Relaxed structures: YZn2Al2

In YZn2Al2, one Al atom in 10 was replaced by Ga or In. All runs used one cell of 25 atoms, in which the atoms and the lattice relaxed.

YZn2Al2 (I4/mmm), relaxed in HSEsol:
{"group": "I4/mmm", "cell": {"a": 4.047, "c": 10.989}, "sites": [["Al", "4d", 0, 0.5, 0.25], ["Y", "2a", 0, 0, 0], ["Zn", "4e", 0, 0, 0.3923]]}

YZn2Al2 (I4/mmm), relaxed in HSE06:
{"group": "I4/mmm", "cell": {"a": 4.081, "c": 11.104}, "sites": [["Al", "4d", 0, 0.5, 0.25], ["Y", "2a", 0, 0, 0], ["Zn", "4e", 0, 0, 0.3921]]}

Ga substituting for Al in YZn2Al2 (I4/mmm), 1 in 10, relaxed in r2SCAN:
{"group": "I-4", "cell": {"a": 9.111, "c": 10.91}, "sites": [["Al", "2c", 0, 0.5, 0.25], ["Al", "8g", 0.1001, 0.7996, 0.2497], ["Al", "8g", 0.1006, 0.8013, 0.7496], ["Ga", "2d", 0, 0.5, 0.75], ["Y", "2b", 0, 0, 0.5], ["Y", "8g", 0.1002, 0.2997, 0.9996], ["Zn", "4e", 0, 0, 0.1087], ["Zn", "8g", 0.0993, 0.3003, 0.392], ["Zn", "8g", 0.1002, 0.3003, 0.6096]]}

Ga substituting for Al in YZn2Al2 (I4/mmm), 1 in 10, relaxed in PBEsol:
{"group": "I-4", "cell": {"a": 9.053, "c": 10.86}, "sites": [["Al", "2c", 0, 0.5, 0.25], ["Al", "8g", 0.1002, 0.7996, 0.2497], ["Al", "8g", 0.1005, 0.8011, 0.7496], ["Ga", "2d", 0, 0.5, 0.75], ["Y", "2b", 0, 0, 0.5], ["Y", "8g", 0.1002, 0.2998, 0.9995], ["Zn", "4e", 0, 0, 0.1083], ["Zn", "8g", 0.0993, 0.3003, 0.3924], ["Zn", "8g", 0.1002, 0.3004, 0.6091]]}

Ga substituting for Al in YZn2Al2 (I4/mmm), 1 in 10, relaxed in HSEsol:
{"group": "I-4", "cell": {"a": 9.044, "c": 10.975}, "sites": [["Al", "2c", 0, 0.5, 0.25], ["Al", "8g", 0.1002, 0.7996, 0.2497], ["Al", "8g", 0.1005, 0.8009, 0.7496], ["Ga", "2d", 0, 0.5, 0.75], ["Y", "2b", 0, 0, 0.5], ["Y", "8g", 0.1002, 0.2997, 0.9995], ["Zn", "4e", 0, 0, 0.1078], ["Zn", "8g", 0.0993, 0.3002, 0.3929], ["Zn", "8g", 0.1001, 0.3005, 0.6084]]}

Ga substituting for Al in YZn2Al2 (I4/mmm), 1 in 10, relaxed in HSE06:
{"group": "I-4", "cell": {"a": 9.126, "c": 11.086}, "sites": [["Al", "2c", 0, 0.5, 0.25], ["Al", "8g", 0.1002, 0.7996, 0.2497], ["Al", "8g", 0.1005, 0.8011, 0.7496], ["Ga", "2d", 0, 0.5, 0.75], ["Y", "2b", 0, 0, 0.5], ["Y", "8g", 0.1002, 0.2997, 0.9996], ["Zn", "4e", 0, 0, 0.108], ["Zn", "8g", 0.0993, 0.3003, 0.3926], ["Zn", "8g", 0.1002, 0.3002, 0.6086]]}

In substituting for Al in YZn2Al2 (I4/mmm), 1 in 10, relaxed in r2SCAN:
{"group": "I-4", "cell": {"a": 9.153, "c": 11.003}, "sites": [["Al", "2c", 0, 0.5, 0.25], ["Al", "8g", 0.0993, 0.7995, 0.2486], ["Al", "8g", 0.1014, 0.8045, 0.7502], ["In", "2d", 0, 0.5, 0.75], ["Y", "2b", 0, 0, 0.5], ["Y", "8g", 0.0992, 0.2997, 0.0006], ["Zn", "4e", 0, 0, 0.1078], ["Zn", "8g", 0.0995, 0.3005, 0.3911], ["Zn", "8g", 0.1039, 0.292, 0.6062]]}

In substituting for Al in YZn2Al2 (I4/mmm), 1 in 10, relaxed in PBEsol:
{"group": "I-4", "cell": {"a": 9.097, "c": 10.942}, "sites": [["Al", "2c", 0, 0.5, 0.25], ["Al", "8g", 0.0994, 0.7994, 0.2485], ["Al", "8g", 0.1014, 0.8042, 0.7501], ["In", "2d", 0, 0.5, 0.75], ["Y", "2b", 0, 0, 0.5], ["Y", "8g", 0.0992, 0.2998, 0.0005], ["Zn", "4e", 0, 0, 0.1075], ["Zn", "8g", 0.0993, 0.3006, 0.3914], ["Zn", "8g", 0.104, 0.292, 0.606]]}

In substituting for Al in YZn2Al2 (I4/mmm), 1 in 10, relaxed in HSEsol:
{"group": "I-4", "cell": {"a": 9.094, "c": 11.041}, "sites": [["Al", "2c", 0, 0.5, 0.25], ["Al", "8g", 0.0995, 0.7994, 0.2486], ["Al", "8g", 0.1014, 0.8042, 0.7501], ["In", "2d", 0, 0.5, 0.75], ["Y", "2b", 0, 0, 0.5], ["Y", "8g", 0.0992, 0.2998, 0.0003], ["Zn", "4e", 0, 0, 0.1071], ["Zn", "8g", 0.0994, 0.3004, 0.392], ["Zn", "8g", 0.1037, 0.2926, 0.6057]]}

In substituting for Al in YZn2Al2 (I4/mmm), 1 in 10, relaxed in HSE06:
{"group": "I-4", "cell": {"a": 9.175, "c": 11.157}, "sites": [["Al", "2c", 0, 0.5, 0.25], ["Al", "8g", 0.0994, 0.7996, 0.2487], ["Al", "8g", 0.1015, 0.8044, 0.7503], ["In", "2d", 0, 0.5, 0.75], ["Y", "2b", 0, 0, 0.5], ["Y", "8g", 0.0991, 0.2998, 0.0004], ["Zn", "4e", 0, 0, 0.1072], ["Zn", "8g", 0.0996, 0.3004, 0.3916], ["Zn", "8g", 0.1037, 0.2923, 0.6057]]}
